Tetragonal Ir2CdAl from first principles

This crystal was derived from Ir2ZnAl (P4/mmm) by replacing Zn by Cd.

Method
We optimised the atoms and lattice with plane-wave r2SCAN in our DFT code, keeping the symmetry. We then ran PBEsol+SOC (VASP) on the result. For comparison we relaxed it with the hybrid HSE06 (our DFT code) and PBEsol (our DFT code).

Computing times, on virtual CPUs of a shared AMD EPYC server
Method | k-points | One run
r2SCAN (our DFT code) | 13×13×7 | 25 s on 1 CPU
r2SCAN (VASP) | 13×13×7 | not given
PBEsol (our DFT code) | 13×13×7 | 18 s on 1 CPU
PBEsol+SOC (VASP) | 13×13×7 | not given
r2SCAN (our DFT code, second run) | 13×13×7 | 22 s on 1 CPU
HSE03 (our DFT code) | 11×11×6 | 61 s on 4 CPUs
HSE06 (our DFT code) | 11×11×6 | 32 s on 4 CPUs
RPA@PBEsol (VASP) | n/a | not given
One run is the wall time to compute the 4-atom cell from scratch, at fixed geometry with those k-points, plus any analysis of its bands, orbitals and charges, which differs between methods. The RPA's time for a cell covers about twenty starts of its program, on the primitive cell and several k-meshes, which count as one run.

The Fermi velocity is from interpolated bands, which at times puts it 10 to 20% too low. HSE06 tends to make a metal's bands too wide and its moments too large, so a GGA is often nearer to measurement. The density of states is a broadened average over interpolated bands, and can be 20% or more from the value at the Fermi level itself.

Structure
The crystal is tetragonal (P4/mmm). Its primitive cell in fractional coordinates:
a, b, c = 3.018, 3.018, 6.572 Å; α, β, γ = 90°, 90°, 90°
Al 0.5 0.5 0.5
Cd 0.5 0.5 0
Ir 0 0 0.2816
Ir 0 0 0.7184

Stability
At 0 K, r2SCAN finds no imaginary vibration at the zone centre. The RPA's numerical error is about 5 meV per atom in a crystal with a clear gap and 15 in one without (40 in a magnetic metal), or at times three times that, so it doesn't resolve smaller differences. In RPA@PBEsol (VASP), at the r2SCAN geometry and so with some strain energy, this crystal's formation energy from the elements is −0.401 eV/atom.

Properties
Property | r2SCAN | HSE06 | PBEsol | PBEsol+SOC
Formation energy (eV/atom) | −0.444 | −0.537 | −0.359 | n/a
Volume per atom (Å³) | 14.97 | 14.89 | 14.79 | n/a
Bulk modulus (GPa) | n/a | 206 | 209 | n/a
Density of states at E_F (states/eV per atom) | 0.29 | 0.22 | 0.35 | 0.43
Shear modulus (GPa) | n/a | 101 | 85 | n/a
Debye temperature from elasticity (K) | n/a | 355 | 327 | n/a
Highest phonon at Γ (cm⁻¹) | 351 | 354 | 348 | n/a
Mean Fermi velocity (10⁵ m/s) | 8.0 | 10.1 | 6.9 | n/a

It has no band gap in r2SCAN, and the states at the Fermi level are mainly Ir d. It has none in HSE03 or HSE06 either. BLYP in the program VASP disagrees on the volume per atom, giving 16.27 Å³.